Relaxed structures: Hf2Se3S

In Hf2Se3S, a fraction x of the S atoms was replaced by Te. Every composition used one cell of 12 atoms with 2 of these sites, and the atoms and the lattice relaxed.

Hf2Se3S (P-3m1), relaxed in PBE+D3(BJ) (VASP):
{"group": "P-3m1", "cell": {"a": 7.364, "c": 6.029}, "sites": [["Hf", "1a", 0, 0, 0], ["Hf", "3e", 0, 0.5, 0], ["S", "2d", "1/3", "2/3", 0.2325], ["Se", "6i", 0.1665, 0.3331, 0.7341]]}

Hf2Se3S (P-3m1), relaxed in rev-vdW-DF2 (CP2K):
{"group": "P-3m1", "cell": {"a": 7.428, "c": 6.154}, "sites": [["Hf", "1a", 0, 0, 0], ["Hf", "3e", 0, 0.5, 0], ["S", "2d", "1/3", "2/3", 0.7736], ["Se", "6i", 0.1665, 0.3331, 0.2603]]}

Hf4TeSe6S (P3m1), relaxed in PBE+D3(BJ) (VASP):
{"group": "P3m1", "cell": {"a": 7.445, "c": 6.178}, "sites": [["Hf", "1a", 0, 0, 0.0009], ["Hf", "3d", 0.5035, 0.0069, 0.9892], ["S", "1c", "2/3", "1/3", 0.7634], ["Se", "3d", 0.1662, 0.3323, 0.7405], ["Se", "3d", 0.3338, 0.1669, 0.2525], ["Te", "1b", "1/3", "2/3", 0.2891]]}

Hf4TeSe6S (P3m1), relaxed in r2SCAN+rVV10 (VASP):
{"group": "P3m1", "cell": {"a": 7.522, "c": 6.328}, "sites": [["Hf", "1b", "1/3", "2/3", 0], ["Hf", "3d", 0.3401, 0.1701, 0.9898], ["S", "1c", "2/3", "1/3", 0.7735], ["Se", "3d", 0.167, 0.334, 0.7513], ["Se", "3d", 0.5001, 0.0002, 0.2412], ["Te", "1a", 0, 0, 0.2796]]}

Hf4TeSe6S (P3m1), relaxed in rev-vdW-DF2 (CP2K):
{"group": "P3m1", "cell": {"a": 7.522, "c": 6.328}, "sites": [["Hf", "1b", "1/3", "2/3", 0.997], ["Hf", "3d", 0.3266, 0.1633, 0.0114], ["S", "1a", 0, 0, 0.2296], ["Se", "3d", 0.0016, 0.5008, 0.2527], ["Se", "3d", 0.1661, 0.3321, 0.7545], ["Te", "1c", "2/3", "1/3", 0.7178]]}

Hf2TeSe3 (P-3m1), relaxed in PBE+D3(BJ) (VASP):
{"group": "P-3m1", "cell": {"a": 7.501, "c": 6.285}, "sites": [["Hf", "1a", 0, 0, 0], ["Hf", "3e", 0, 0.5, 0], ["Se", "6i", 0.1666, 0.3331, 0.751], ["Te", "2d", "1/3", "2/3", 0.297]]}

Hf2TeSe3 (P-3m1), relaxed in rev-vdW-DF2 (CP2K):
{"group": "P-3m1", "cell": {"a": 7.599, "c": 6.455}, "sites": [["Hf", "1a", 0, 0, 0], ["Hf", "3e", 0, 0.5, 0], ["Se", "6i", 0.1667, 0.3334, 0.7593], ["Te", "2d", "1/3", "2/3", 0.2892]]}
